Relaxed structures: In4NP2As

Hydrostatic pressure was applied to In4NP2As. The atoms and the lattice relaxed at each pressure.

In4NP2As (R3m), relaxed in r2SCAN:
{"group": "R3m", "cell": {"a": 4.053, "c": 40.009}, "sites": [["As", "3a", 0, 0, 0.307], ["In", "3a", 0, 0, 0], ["In", "3a", 0, 0, 0.2411], ["In", "3a", 0, 0, 0.507], ["In", "3a", 0, 0, 0.7534], ["N", "3a", 0, 0, 0.5612], ["P", "3a", 0, 0, 0.0634], ["P", "3a", 0, 0, 0.8169]]}

In4NP2As (R3m), relaxed in PBEsol:
{"group": "R3m", "cell": {"a": 4.03, "c": 39.95}, "sites": [["As", "3a", 0, 0, 0.6932], ["In", "3a", 0, 0, 0.2464], ["In", "3a", 0, 0, 0.493], ["In", "3a", 0, 0, 0.7593], ["In", "3a", 0, 0, 0.9997], ["N", "3a", 0, 0, 0.4387], ["P", "3a", 0, 0, 0.1832], ["P", "3a", 0, 0, 0.9365]]}

In4NP2As (R3m), relaxed in HSE06:
{"group": "R3m", "cell": {"a": 4.049, "c": 39.943}, "sites": [["As", "3a", 0, 0, 0.3071], ["In", "3a", 0, 0, 0.2412], ["In", "3a", 0, 0, 0.5069], ["In", "3a", 0, 0, 0.7534], ["In", "3a", 0, 0, 0], ["N", "3a", 0, 0, 0.5611], ["P", "3a", 0, 0, 0.0634], ["P", "3a", 0, 0, 0.8169]]}

In4NP2As (R3m), at 2 GPa, relaxed in r2SCAN:
{"group": "R3m", "cell": {"a": 4.015, "c": 39.722}, "sites": [["As", "3a", 0, 0, 0.6932], ["In", "3a", 0, 0, 0.2465], ["In", "3a", 0, 0, 0.4929], ["In", "3a", 0, 0, 0.759], ["In", "3a", 0, 0, 0.9999], ["N", "3a", 0, 0, 0.4385], ["P", "3a", 0, 0, 0.1832], ["P", "3a", 0, 0, 0.9367]]}

In4NP2As (R3m), at 2 GPa, relaxed in PBEsol:
{"group": "R3m", "cell": {"a": 3.99, "c": 39.665}, "sites": [["As", "3a", 0, 0, 0.6935], ["In", "3a", 0, 0, 0.2463], ["In", "3a", 0, 0, 0.4928], ["In", "3a", 0, 0, 0.7594], ["In", "3a", 0, 0, 0.9996], ["N", "3a", 0, 0, 0.4385], ["P", "3a", 0, 0, 0.1833], ["P", "3a", 0, 0, 0.9366]]}

In4NP2As (R3m), at 2 GPa, relaxed in HSE06:
{"group": "R3m", "cell": {"a": 4.011, "c": 39.662}, "sites": [["As", "3a", 0, 0, 0.6931], ["In", "3a", 0, 0, 0.2466], ["In", "3a", 0, 0, 0.493], ["In", "3a", 0, 0, 0.7588], ["In", "3a", 0, 0, 0], ["N", "3a", 0, 0, 0.4387], ["P", "3a", 0, 0, 0.1832], ["P", "3a", 0, 0, 0.9367]]}

In4NP2As (R3m), at 4 GPa, relaxed in r2SCAN:
{"group": "R3m", "cell": {"a": 3.98, "c": 39.473}, "sites": [["As", "3a", 0, 0, 0.3066], ["In", "3a", 0, 0, 0.0001], ["In", "3a", 0, 0, 0.2409], ["In", "3a", 0, 0, 0.5072], ["In", "3a", 0, 0, 0.7535], ["N", "3a", 0, 0, 0.5617], ["P", "3a", 0, 0, 0.0632], ["P", "3a", 0, 0, 0.8168]]}

In4NP2As (R3m), at 4 GPa, relaxed in PBEsol:
{"group": "R3m", "cell": {"a": 3.954, "c": 39.419}, "sites": [["As", "3a", 0, 0, 0.3063], ["In", "3a", 0, 0, 0.0004], ["In", "3a", 0, 0, 0.2405], ["In", "3a", 0, 0, 0.5073], ["In", "3a", 0, 0, 0.7537], ["N", "3a", 0, 0, 0.5618], ["P", "3a", 0, 0, 0.0633], ["P", "3a", 0, 0, 0.8167]]}

In4NP2As (R3m), at 4 GPa, relaxed in HSE06:
{"group": "R3m", "cell": {"a": 3.977, "c": 39.416}, "sites": [["As", "3a", 0, 0, 0.3067], ["In", "3a", 0, 0, 0], ["In", "3a", 0, 0, 0.2411], ["In", "3a", 0, 0, 0.5071], ["In", "3a", 0, 0, 0.7535], ["N", "3a", 0, 0, 0.5616], ["P", "3a", 0, 0, 0.0633], ["P", "3a", 0, 0, 0.8168]]}

In4NP2As (R3m), at 6 GPa, relaxed in r2SCAN:
{"group": "R3m", "cell": {"a": 3.949, "c": 39.253}, "sites": [["As", "3a", 0, 0, 0.6936], ["In", "3a", 0, 0, 0.2464], ["In", "3a", 0, 0, 0.4927], ["In", "3a", 0, 0, 0.7592], ["In", "3a", 0, 0, 0.9999], ["N", "3a", 0, 0, 0.4381], ["P", "3a", 0, 0, 0.1833], ["P", "3a", 0, 0, 0.9369]]}

In4NP2As (R3m), at 6 GPa, relaxed in PBEsol:
{"group": "R3m", "cell": {"a": 3.922, "c": 39.205}, "sites": [["As", "3a", 0, 0, 0.3061], ["In", "3a", 0, 0, 0.0004], ["In", "3a", 0, 0, 0.2405], ["In", "3a", 0, 0, 0.5074], ["In", "3a", 0, 0, 0.7538], ["N", "3a", 0, 0, 0.562], ["P", "3a", 0, 0, 0.0631], ["P", "3a", 0, 0, 0.8167]]}

In4NP2As (R3m), at 6 GPa, relaxed in HSE06:
{"group": "R3m", "cell": {"a": 3.946, "c": 39.199}, "sites": [["As", "3a", 0, 0, 0.3065], ["In", "3a", 0, 0, 0.0001], ["In", "3a", 0, 0, 0.2411], ["In", "3a", 0, 0, 0.5072], ["In", "3a", 0, 0, 0.7535], ["N", "3a", 0, 0, 0.5617], ["P", "3a", 0, 0, 0.0632], ["P", "3a", 0, 0, 0.8167]]}

In4NP2As (R3m), at 8 GPa, relaxed in r2SCAN:
{"group": "R3m", "cell": {"a": 3.92, "c": 39.058}, "sites": [["As", "3a", 0, 0, 0.3062], ["In", "3a", 0, 0, 0.0002], ["In", "3a", 0, 0, 0.2408], ["In", "3a", 0, 0, 0.5074], ["In", "3a", 0, 0, 0.7537], ["N", "3a", 0, 0, 0.5621], ["P", "3a", 0, 0, 0.0631], ["P", "3a", 0, 0, 0.8167]]}

In4NP2As (R3m), at 8 GPa, relaxed in PBEsol:
{"group": "R3m", "cell": {"a": 3.892, "c": 39.016}, "sites": [["As", "3a", 0, 0, 0.6941], ["In", "3a", 0, 0, 0.2461], ["In", "3a", 0, 0, 0.4924], ["In", "3a", 0, 0, 0.7596], ["In", "3a", 0, 0, 0.9995], ["N", "3a", 0, 0, 0.4378], ["P", "3a", 0, 0, 0.1834], ["P", "3a", 0, 0, 0.937]]}

In4NP2As (R3m), at 8 GPa, relaxed in HSE06:
{"group": "R3m", "cell": {"a": 3.918, "c": 39.004}, "sites": [["As", "3a", 0, 0, 0.6937], ["In", "3a", 0, 0, 0.2464], ["In", "3a", 0, 0, 0.4927], ["In", "3a", 0, 0, 0.759], ["In", "3a", 0, 0, 0.9999], ["N", "3a", 0, 0, 0.4381], ["P", "3a", 0, 0, 0.1833], ["P", "3a", 0, 0, 0.9369]]}
